Relaxed structures: Pt2AgZn

In Pt2AgZn, every Ag atom was replaced by Cd or In. Each began in the structure of Pt2AgZn, and the atoms and the lattice relaxed within its symmetry.

Pt2AgZn (Pmmm), relaxed in r2SCAN (our DFT code):
{"group": "Pmmm", "cell": {"a": 2.841, "b": 3.659, "c": 5.862}, "sites": [["Ag", "1f", 0.5, 0.5, 0], ["Pt", "2q", 0, 0, 0.2673], ["Zn", "1h", 0.5, 0.5, 0.5]]}

Pt2AgZn (Pmmm), relaxed in LDA (VASP):
{"group": "Pmmm", "cell": {"a": 2.804, "b": 3.638, "c": 5.728}, "sites": [["Ag", "1f", 0.5, 0.5, 0], ["Pt", "2q", 0, 0, 0.2639], ["Zn", "1h", 0.5, 0.5, 0.5]]}

Pt2AgZn (Pmmm), relaxed in SCAN (VASP):
{"group": "Pmmm", "cell": {"a": 2.792, "b": 3.737, "c": 5.705}, "sites": [["Ag", "1f", 0.5, 0.5, 0], ["Pt", "2q", 0, 0, 0.2658], ["Zn", "1h", 0.5, 0.5, 0.5]]}

Pt2AgZn (Pmmm), relaxed in MS0 (VASP):
{"group": "Pmmm", "cell": {"a": 2.787, "b": 3.759, "c": 5.643}, "sites": [["Ag", "1f", 0.5, 0.5, 0], ["Pt", "2q", 0, 0, 0.2624], ["Zn", "1h", 0.5, 0.5, 0.5]]}

Pt2AgZn (Pmmm), relaxed in HSE06 (our DFT code):
{"group": "Pmmm", "cell": {"a": 2.844, "b": 3.678, "c": 5.862}, "sites": [["Ag", "1f", 0.5, 0.5, 0], ["Pt", "2q", 0, 0, 0.2673], ["Zn", "1h", 0.5, 0.5, 0.5]]}

Pt2AgZn (Pmmm), relaxed in HSEsol+SOC (our DFT code):
{"group": "Pmmm", "cell": {"a": 2.808, "b": 3.671, "c": 5.754}, "sites": [["Ag", "1f", 0.5, 0.5, 0], ["Pt", "2q", 0, 0, 0.2655], ["Zn", "1h", 0.5, 0.5, 0.5]]}

Pt2CdZn (Pmmm), relaxed in PBEsol (our DFT code):
{"group": "Pmmm", "cell": {"a": 2.894, "b": 3.592, "c": 5.91}, "sites": [["Cd", "1f", 0.5, 0.5, 0], ["Pt", "2q", 0, 0, 0.2675], ["Zn", "1h", 0.5, 0.5, 0.5]]}

Pt2CdZn (Pmmm), relaxed in LDA (VASP):
{"group": "Pmmm", "cell": {"a": 2.876, "b": 3.568, "c": 5.888}, "sites": [["Cd", "1f", 0.5, 0.5, 0], ["Pt", "2q", 0, 0, 0.2681], ["Zn", "1h", 0.5, 0.5, 0.5]]}

Pt2CdZn (Pmmm), relaxed in SCAN (VASP):
{"group": "Pmmm", "cell": {"a": 2.868, "b": 3.632, "c": 5.882}, "sites": [["Cd", "1f", 0.5, 0.5, 0], ["Pt", "2q", 0, 0, 0.2701], ["Zn", "1h", 0.5, 0.5, 0.5]]}

Pt2CdZn (Pmmm), relaxed in MS0 (VASP):
{"group": "Pmmm", "cell": {"a": 2.87, "b": 3.643, "c": 5.857}, "sites": [["Cd", "1f", 0.5, 0.5, 0], ["Pt", "2q", 0, 0, 0.2684], ["Zn", "1h", 0.5, 0.5, 0.5]]}

Pt2CdZn (Pmmm), relaxed in HSE06 (our DFT code):
{"group": "Pmmm", "cell": {"a": 2.935, "b": 3.575, "c": 5.999}, "sites": [["Cd", "1f", 0.5, 0.5, 0], ["Pt", "2q", 0, 0, 0.2686], ["Zn", "1h", 0.5, 0.5, 0.5]]}

Pt2CdZn (Pmmm), relaxed in HSEsol+SOC (our DFT code):
{"group": "Pmmm", "cell": {"a": 2.896, "b": 3.557, "c": 5.915}, "sites": [["Cd", "1f", 0.5, 0.5, 0], ["Pt", "2q", 0, 0, 0.2678], ["Zn", "1h", 0.5, 0.5, 0.5]]}

Pt2InZn (Pmmm), relaxed in PBEsol (our DFT code):
{"group": "Pmmm", "cell": {"a": 2.911, "b": 3.715, "c": 5.786}, "sites": [["In", "1f", 0.5, 0.5, 0], ["Pt", "2q", 0, 0, 0.2623], ["Zn", "1h", 0.5, 0.5, 0.5]]}

Pt2InZn (Pmmm), relaxed in LDA (VASP):
{"group": "Pmmm", "cell": {"a": 2.89, "b": 3.696, "c": 5.747}, "sites": [["In", "1f", 0.5, 0.5, 0], ["Pt", "2q", 0, 0, 0.2622], ["Zn", "1h", 0.5, 0.5, 0.5]]}

Pt2InZn (Pmmm), relaxed in SCAN (VASP):
{"group": "Pmmm", "cell": {"a": 2.887, "b": 3.73, "c": 5.748}, "sites": [["In", "1f", 0.5, 0.5, 0], ["Pt", "2q", 0, 0, 0.2631], ["Zn", "1h", 0.5, 0.5, 0.5]]}

Pt2InZn (Pmmm), relaxed in MS0 (VASP):
{"group": "Pmmm", "cell": {"a": 2.898, "b": 3.722, "c": 5.759}, "sites": [["In", "1f", 0.5, 0.5, 0], ["Pt", "2q", 0, 0, 0.2625], ["Zn", "1h", 0.5, 0.5, 0.5]]}

Pt2InZn (Pmmm), relaxed in HSE06 (our DFT code):
{"group": "Pmmm", "cell": {"a": 2.928, "b": 3.738, "c": 5.819}, "sites": [["In", "1f", 0.5, 0.5, 0], ["Pt", "2q", 0, 0, 0.2609], ["Zn", "1h", 0.5, 0.5, 0.5]]}

Pt2InZn (Pmmm), relaxed in HSEsol+SOC (our DFT code):
{"group": "Pmmm", "cell": {"a": 2.895, "b": 3.712, "c": 5.754}, "sites": [["In", "1f", 0.5, 0.5, 0], ["Pt", "2q", 0, 0, 0.261], ["Zn", "1h", 0.5, 0.5, 0.5]]}

Pt2CdZn (Pmmm), held on the lattice of Pt2AgZn, relaxed in r2SCAN (our DFT code):
{"group": "Pmmm", "cell": {"a": 2.841, "b": 3.658, "c": 5.864}, "sites": [["Cd", "1f", 0.5, 0.5, 0], ["Pt", "2q", 0, 0, 0.267], ["Zn", "1h", 0.5, 0.5, 0.5]]}

Pt2CdZn (Pmmm), held on the lattice of Pt2AgZn, relaxed in PBEsol (our DFT code):
{"group": "Pmmm", "cell": {"a": 2.82, "b": 3.671, "c": 5.762}, "sites": [["Cd", "1f", 0.5, 0.5, 0], ["Pt", "2q", 0, 0, 0.265], ["Zn", "1h", 0.5, 0.5, 0.5]]}

Pt2CdZn (Pmmm), held on the lattice of Pt2AgZn, relaxed in LDA (VASP):
{"group": "Pmmm", "cell": {"a": 2.803, "b": 3.639, "c": 5.728}, "sites": [["Cd", "1f", 0.5, 0.5, 0], ["Pt", "2q", 0, 0, 0.2654], ["Zn", "1h", 0.5, 0.5, 0.5]]}

Pt2CdZn (Pmmm), held on the lattice of Pt2AgZn, relaxed in SCAN (VASP):
{"group": "Pmmm", "cell": {"a": 2.792, "b": 3.736, "c": 5.706}, "sites": [["Cd", "1f", 0.5, 0.5, 0], ["Pt", "2q", 0, 0, 0.2666], ["Zn", "1h", 0.5, 0.5, 0.5]]}

Pt2CdZn (Pmmm), held on the lattice of Pt2AgZn, relaxed in MS0 (VASP):
{"group": "Pmmm", "cell": {"a": 2.787, "b": 3.76, "c": 5.642}, "sites": [["Cd", "1f", 0.5, 0.5, 0], ["Pt", "2q", 0, 0, 0.2642], ["Zn", "1h", 0.5, 0.5, 0.5]]}

Pt2CdZn (Pmmm), held on the lattice of Pt2AgZn, relaxed in HSE06 (our DFT code):
{"group": "Pmmm", "cell": {"a": 2.844, "b": 3.678, "c": 5.863}, "sites": [["Cd", "1f", 0.5, 0.5, 0], ["Pt", "2q", 0, 0, 0.2661], ["Zn", "1h", 0.5, 0.5, 0.5]]}

Pt2CdZn (Pmmm), held on the lattice of Pt2AgZn, relaxed in HSEsol+SOC (our DFT code):
{"group": "Pmmm", "cell": {"a": 2.808, "b": 3.671, "c": 5.753}, "sites": [["Cd", "1f", 0.5, 0.5, 0], ["Pt", "2q", 0, 0, 0.2648], ["Zn", "1h", 0.5, 0.5, 0.5]]}
